Magnetic moments of Ba3SrCo2O6 (Cc)

The starting structure is that of Ba2MnO3 (Cc), with Mn replaced by Co, and the Ba on one of its sites replaced by Sr.

Method
VASP relaxed the atoms and the lattice in PBE+U, with PBE PAW potentials (O, Co, Sr_sv, Ba_sv_GW), a 520 eV cutoff, Gaussian smearing of 0.05 eV, U = 3.32 eV on Co d and 5×5×2 k-points along the computed cell's own vectors. r2SCAN was run once at that geometry, with no U, from the same starting spins. The spins are collinear and spin–orbit coupling is left out, so no moment has an orbital part. An atom's moment is the part within a sphere round it, so the atoms' moments needn't add up to the cell's. In a test, such moments on V to Ni lay typically 0.2 to 0.4 μB from measured ordered moments. In a test, a search of spin orders like the one below ended with antiparallel spins for three in four known antiferromagnets, and with parallel ones for seven in eight ferromagnets.

Computing times, on virtual CPUs of a shared Intel Xeon server
Method | k-points | Work | Runs | Total CPU time
PBE+U (VASP) | 5×5×2 | 1 cell of 24 atoms, relaxed | 6 | 10 h
r2SCAN (VASP) | 5×5×2 | 1 cell of 24 atoms, fixed geometry | 1 | 2.6 h
A total includes any relaxation, mostly from another method's geometry, and further runs for band edges, spin states, other properties or references, whose cells and meshes can differ.

The PBE+U formation energy is against the pure elements, each relaxed by the same method but with no U on Co. It includes the fitted corrections of Wang et al. (2021) that the Materials Project uses: −0.687 eV for each O and −1.638 eV for each Co. In a test on known compounds, such values lay typically 0.05 eV per atom from measured enthalpies, and over 0.18 in one case of ten. It doesn't show whether the crystal is stable against other compounds.

Structure
The crystal is monoclinic, Cc (No. 9), with a = 5.826 Å, b = 11.401 Å, c = 12.453 Å, β = 93.8°. These and the sites are of the conventional cell, and the computed one has 24 atoms.

Element | Site | Position | Spin moment in PBE+U (μB) | Spin moment in r2SCAN (μB)
O | 4a | 0.4683, 0.1074, 0.1373 | −0.06 | −0.08
O | 4a | 0.4237, 0.3259, 0.4613 | 0.06 | 0.08
O | 4a | 0.2371, 0.6003, 0.3502 | 0.00 | −0.01
O | 4a | 0.0144, 0.0962, 0.5658 | 0.05 | 0.07
O | 4a | 0.2286, 0.0170, 0.8419 | 0.01 | 0.01
O | 4a | 0.0746, 0.3324, 0.2298 | −0.05 | −0.07
Co | 4a | 0.4660, 0.4956, 0.4328 | 2.57 | 2.48
Co | 4a | 0.0108, 0.5006, 0.2638 | −2.57 | −2.49
Sr | 4a | 0.4964, 0.2981, 0.2474 | 0.00 | 0.00
Ba | 4a | 0.4688, 0.2072, 0.9455 | 0.00 | 0.00
Ba | 4a | 0.4767, 0.1023, 0.5253 | 0.00 | 0.00
Ba | 4a | 0.4991, 0.6063, 0.1726 | 0.00 | 0.00

Results
Property | Method and value
Net spin moment of the 24-atom cell | PBE+U gives 0.00 μB, r2SCAN gives 0.00 μB
Formation energy | PBE+U gives −2.430 eV/atom
Volume | PBE+U gives 17.19 Å³ per atom

In PBE+U the state given has antiparallel spins that cancel, and a gap at the computed k-points. Its spins started with sizes of 4 μB on Co. The crystal was first relaxed from a start with parallel spins, and two other patterns of signs were then tried at that geometry. The lower lay 42 meV per atom of Co below the first state, so it was relaxed in its turn and is the one given. The first had parallel spins, with a net moment of 12.00 μB for this cell. An order that wasn't tried may lie lower. The relaxation kept the symmetry of the atoms and their starting spins. Any distortions of under 0.02 Å were then averaged out.